Relaxed structures: RuNiSi2

In RuNiSi2, every Ru atom was replaced by Pd or Ir. Each began in the structure of RuNiSi2, and the atoms and the lattice relaxed within its symmetry.

RuNiSi2 (Pmn21), relaxed in LDA (VASP):
{"group": "Pmn2_1", "cell": {"a": 3.009, "b": 5.393, "c": 6.149}, "sites": [["Ni", "2a", 0, 0.7521, 0.8004], ["Ru", "2a", 0, 0.2553, 0.6969], ["Si", "2a", 0, 0.4308, 0.0617], ["Si", "2a", 0, 0.9406, 0.441]]}

RuNiSi2 (Pmn21), relaxed in r2SCAN+rVV10 (our DFT code):
{"group": "Pmn2_1", "cell": {"a": 3.023, "b": 5.415, "c": 6.186}, "sites": [["Ni", "2a", 0, 0.7515, 0.7994], ["Ru", "2a", 0, 0.2542, 0.6968], ["Si", "2a", 0, 0.4305, 0.0614], ["Si", "2a", 0, 0.9373, 0.4424]]}

PdNiSi2 (Pmn21), relaxed in r2SCAN+rVV10 (our DFT code):
{"group": "Pmn2_1", "cell": {"a": 3.384, "b": 5.374, "c": 5.854}, "sites": [["Ni", "2a", 0, 0.7544, 0.806], ["Pd", "2a", 0, 0.2594, 0.6856], ["Si", "2a", 0, 0.418, 0.0818], ["Si", "2a", 0, 0.9302, 0.4266]]}

IrNiSi2 (Pmn21), relaxed in LDA (VASP):
{"group": "Pmn2_1", "cell": {"a": 3.441, "b": 5.188, "c": 5.823}, "sites": [["Ir", "2a", 0, 0.2567, 0.6947], ["Ni", "2a", 0, 0.7546, 0.8028], ["Si", "2a", 0, 0.429, 0.0846], ["Si", "2a", 0, 0.9328, 0.418]]}

IrNiSi2 (Pmn21), relaxed in r2SCAN+rVV10 (our DFT code):
{"group": "Pmn2_1", "cell": {"a": 3.441, "b": 5.215, "c": 5.864}, "sites": [["Ir", "2a", 0, 0.2548, 0.6953], ["Ni", "2a", 0, 0.753, 0.8016], ["Si", "2a", 0, 0.4292, 0.082], ["Si", "2a", 0, 0.9293, 0.4211]]}
